Relaxed structures: Si8C5Ge3

In Si8C5Ge3, one C atom in 10 (site 4 of 4) was replaced by B, N or As. All runs used one cell of 32 atoms, in which the atoms and the lattice relaxed.

B substituting for C (site 4 of 4) in Si8C5Ge3 (P-4), 1 in 10, relaxed in PBEsol (GPAW):
{"group": "I-4", "cell": {"a": 6.831, "c": 19.021}, "sites": [["B", "2d", 0, 0.5, 0.75], ["C", "2c", 0, 0.5, 0.25], ["C", "4e", 0, 0, 0.2503], ["C", "4f", 0, 0.5, 0.5029], ["C", "8g", 0.2444, 0.2544, 0.3682], ["Ge", "2a", 0, 0, 0], ["Ge", "2b", 0, 0, 0.5], ["Ge", "8g", 0.2487, 0.7512, 0.3728], ["Si", "8g", 0.0282, 0.755, 0.1966], ["Si", "8g", 0.0336, 0.7602, 0.6957], ["Si", "8g", 0.0397, 0.2869, 0.4364], ["Si", "8g", 0.0432, 0.2812, 0.9334]]}

N substituting for C (site 4 of 4) in Si8C5Ge3 (P-4), 1 in 10, relaxed in PBEsol (GPAW):
{"group": "I-4", "cell": {"a": 6.837, "c": 18.707}, "sites": [["C", "2c", 0, 0.5, 0.25], ["C", "4e", 0, 0, 0.2494], ["C", "4f", 0, 0.5, 0.0013], ["C", "8g", 0.2478, 0.7482, 0.6344], ["Ge", "2a", 0, 0, 0], ["Ge", "2b", 0, 0, 0.5], ["Ge", "8g", 0.2479, 0.75, 0.8726], ["N", "2d", 0, 0.5, 0.75], ["Si", "8g", 0.0283, 0.7597, 0.6969], ["Si", "8g", 0.0299, 0.7558, 0.1964], ["Si", "8g", 0.0428, 0.2811, 0.4339], ["Si", "8g", 0.0433, 0.2841, 0.9353]]}

As substituting for C (site 4 of 4) in Si8C5Ge3 (P-4), 1 in 10, relaxed in PBEsol (GPAW):
{"group": "I-4", "cell": {"a": 6.957, "c": 18.85}, "sites": [["As", "2d", 0, 0.5, 0.75], ["C", "2c", 0, 0.5, 0.25], ["C", "4e", 0, 0, 0.2495], ["C", "4f", 0, 0.5, 0.5049], ["C", "8g", 0.2396, 0.2596, 0.37], ["Ge", "2a", 0, 0, 0], ["Ge", "2b", 0, 0, 0.5], ["Ge", "8g", 0.2453, 0.2501, 0.1257], ["Si", "8g", 0.029, 0.7523, 0.1969], ["Si", "8g", 0.0352, 0.7938, 0.6858], ["Si", "8g", 0.0365, 0.2895, 0.4389], ["Si", "8g", 0.0442, 0.2797, 0.9334]]}
